Relaxed structures: SrCaSSe

One point defect at a time was put into SrCaSSe: Ca vacancy; S-on-Se antisite; Sr vacancy. The perfect cell has 28 atoms. Its lattice was held, and the atoms relaxed.

SrCaSSe (R3m), relaxed in r2SCAN+D4:
{"group": "R3m", "cell": {"a": 4.218, "c": 20.709}, "sites": [["Ca", "3a", 0, 0, 0.5058], ["S", "3a", 0, 0, 0.2489], ["Se", "3a", 0, 0, 0.7577], ["Sr", "3a", 0, 0, 0.0001]]}

A neutral Ca vacancy in SrCaSSe (R3m), 28-atom cell, spin-polarized, relaxed in r2SCAN:
{"group": "R3", "cell": {"a": 11.194, "c": 20.769}, "sites": [["Ca", "9b", 0.0439, 0.2387, 0.8738], ["Ca", "9b", 0.1454, 0.7173, 0.2071], ["S", "3a", 0, 0, 0.4644], ["S", "9b", 0.052, 0.2557, 0.1293], ["S", "9b", 0.1415, 0.7118, 0.4656], ["Se", "3a", 0, 0, 0.9575], ["Se", "9b", 0.052, 0.2391, 0.6239], ["Se", "9b", 0.1384, 0.7187, 0.9566], ["Sr", "3a", 0, 0, 0.7147], ["Sr", "9b", 0.0526, 0.2377, 0.3786], ["Sr", "9b", 0.1501, 0.7165, 0.7208]]}

A neutral Ca vacancy in SrCaSSe (R3m), 28-atom cell, spin-polarized, relaxed in PBEsol:
{"group": "R3", "cell": {"a": 11.064, "c": 20.523}, "sites": [["Ca", "9b", 0.045, 0.2393, 0.8739], ["Ca", "9b", 0.1442, 0.7168, 0.2072], ["S", "3a", 0, 0, 0.4649], ["S", "9b", 0.0519, 0.256, 0.1293], ["S", "9b", 0.142, 0.7124, 0.4657], ["Se", "3a", 0, 0, 0.9572], ["Se", "9b", 0.051, 0.2386, 0.6239], ["Se", "9b", 0.1366, 0.7192, 0.9571], ["Sr", "3a", 0, 0, 0.7151], ["Sr", "9b", 0.0524, 0.2366, 0.3782], ["Sr", "9b", 0.1492, 0.7157, 0.7204]]}

A neutral Ca vacancy in SrCaSSe (R3m), 28-atom cell, spin-polarized, relaxed in r2SCAN+D4:
{"group": "R3", "cell": {"a": 11.16, "c": 20.709}, "sites": [["Ca", "9b", 0.0508, 0.8121, 0.7453], ["Ca", "9b", 0.1386, 0.4279, 0.0785], ["S", "3a", 0, 0, 0.8212], ["S", "9b", 0.0453, 0.8082, 0.4867], ["S", "9b", 0.1301, 0.4116, 0.8229], ["Se", "3a", 0, 0, 0.3283], ["Se", "9b", 0.0518, 0.8057, 0.996], ["Se", "9b", 0.1463, 0.4275, 0.3285], ["Sr", "3a", 0, 0, 0.571], ["Sr", "9b", 0.0495, 0.8166, 0.2317], ["Sr", "9b", 0.148, 0.4289, 0.5737]]}

A neutral S-on-Se antisite in SrCaSSe (R3m), 28-atom cell, relaxed in r2SCAN:
{"group": "R3", "cell": {"a": 11.194, "c": 20.769}, "sites": [["Ca", "3a", 0, 0, 0.3514], ["Ca", "9b", 0.0467, 0.2332, 0.0193], ["Ca", "9b", 0.1428, 0.7151, 0.3511], ["S", "3a", 0, 0, 0.0997], ["S", "3a", 0, 0, 0.6083], ["S", "9b", 0.0468, 0.2378, 0.2749], ["S", "9b", 0.1423, 0.7129, 0.6082], ["Se", "9b", 0.0484, 0.2389, 0.7659], ["Se", "9b", 0.143, 0.7151, 0.0997], ["Sr", "3a", 0, 0, 0.8566], ["Sr", "9b", 0.0484, 0.2388, 0.524], ["Sr", "9b", 0.1459, 0.7136, 0.8558]]}

A neutral S-on-Se antisite in SrCaSSe (R3m), 28-atom cell, relaxed in PBEsol:
{"group": "R3", "cell": {"a": 11.064, "c": 20.523}, "sites": [["Ca", "3a", 0, 0, 0.3513], ["Ca", "9b", 0.0465, 0.233, 0.0192], ["Ca", "9b", 0.1428, 0.7152, 0.351], ["S", "3a", 0, 0, 0.0997], ["S", "3a", 0, 0, 0.6083], ["S", "9b", 0.0466, 0.2378, 0.275], ["S", "9b", 0.1421, 0.7128, 0.6082], ["Se", "9b", 0.0484, 0.2389, 0.7659], ["Se", "9b", 0.143, 0.7151, 0.0997], ["Sr", "3a", 0, 0, 0.8567], ["Sr", "9b", 0.0485, 0.2388, 0.5241], ["Sr", "9b", 0.1459, 0.7135, 0.8559]]}

A neutral S-on-Se antisite in SrCaSSe (R3m), 28-atom cell, relaxed in r2SCAN+D4:
{"group": "R3", "cell": {"a": 11.16, "c": 20.709}, "sites": [["Ca", "3a", 0, 0, 0.7914], ["Ca", "9b", 0.0485, 0.8095, 0.4584], ["Ca", "9b", 0.1467, 0.4335, 0.7903], ["S", "3a", 0, 0, 0.0432], ["S", "3a", 0, 0, 0.5346], ["S", "9b", 0.0462, 0.8089, 0.2013], ["S", "9b", 0.1423, 0.4289, 0.5346], ["Se", "9b", 0.0485, 0.8097, 0.7099], ["Se", "9b", 0.1428, 0.4277, 0.0436], ["Sr", "3a", 0, 0, 0.2862], ["Sr", "9b", 0.0469, 0.8125, 0.9537], ["Sr", "9b", 0.143, 0.4279, 0.2856]]}

A neutral Sr vacancy in SrCaSSe (R3m), 28-atom cell, spin-polarized, relaxed in r2SCAN:
{"group": "R3", "cell": {"a": 11.194, "c": 20.769}, "sites": [["Ca", "3a", 0, 0, 0.0653], ["Ca", "9b", 0.05, 0.2331, 0.7281], ["Ca", "9b", 0.1467, 0.7175, 0.0653], ["S", "3a", 0, 0, 0.3211], ["S", "9b", 0.0451, 0.2371, 0.9889], ["S", "9b", 0.1359, 0.7181, 0.327], ["Se", "3a", 0, 0, 0.8151], ["Se", "9b", 0.0499, 0.2368, 0.4791], ["Se", "9b", 0.1455, 0.7172, 0.8138], ["Sr", "9b", 0.0527, 0.2436, 0.2386], ["Sr", "9b", 0.1384, 0.7153, 0.5724]]}

A neutral Sr vacancy in SrCaSSe (R3m), 28-atom cell, spin-polarized, relaxed in PBEsol:
{"group": "R3", "cell": {"a": 11.064, "c": 20.523}, "sites": [["Ca", "3a", 0, 0, 0.0646], ["Ca", "9b", 0.0483, 0.2332, 0.7284], ["Ca", "9b", 0.1471, 0.7172, 0.0657], ["S", "3a", 0, 0, 0.3211], ["S", "9b", 0.0458, 0.237, 0.9888], ["S", "9b", 0.135, 0.7172, 0.327], ["Se", "3a", 0, 0, 0.8153], ["Se", "9b", 0.05, 0.24, 0.4787], ["Se", "9b", 0.1453, 0.7165, 0.8137], ["Sr", "9b", 0.0527, 0.2443, 0.2386], ["Sr", "9b", 0.1388, 0.7162, 0.5723]]}

A neutral Sr vacancy in SrCaSSe (R3m), 28-atom cell, spin-polarized, relaxed in r2SCAN+D4:
{"group": "R3", "cell": {"a": 11.16, "c": 20.709}, "sites": [["Ca", "3a", 0, 0, 0.3633], ["Ca", "9b", 0.0507, 0.813, 0.0301], ["Ca", "9b", 0.1501, 0.4337, 0.3671], ["S", "3a", 0, 0, 0.1075], ["S", "9b", 0.0512, 0.8029, 0.7684], ["S", "9b", 0.1414, 0.4294, 0.1063], ["Se", "3a", 0, 0, 0.6134], ["Se", "9b", 0.0509, 0.8123, 0.2815], ["Se", "9b", 0.1472, 0.4311, 0.6158], ["Sr", "9b", 0.0488, 0.8051, 0.5228], ["Sr", "9b", 0.1425, 0.423, 0.8567]]}
